Relaxed structures: Sn2CGe

In Sn2CGe, every Sn atom was replaced by Si or Pb. Each began in the structure of Sn2CGe, and the atoms and the lattice relaxed within its symmetry.

Si2CGe (R3m), relaxed in PBEsol (GPAW):
{"group": "R3m", "cell": {"a": 3.362, "c": 18.165}, "sites": [["C", "3a", 0, 0, 0.9998], ["Ge", "3a", 0, 0, 0.4936], ["Si", "3a", 0, 0, 0.3619], ["Si", "3a", 0, 0, 0.8947]]}

Pb2CGe (R3m), held on the lattice of Sn2CGe, relaxed in PBEsol (GPAW):
{"group": "R3m", "cell": {"a": 3.901, "c": 19.835}, "sites": [["C", "3a", 0, 0, 0.9987], ["Ge", "3a", 0, 0, 0.5047], ["Pb", "3a", 0, 0, 0.1104], ["Pb", "3a", 0, 0, 0.6362]]}
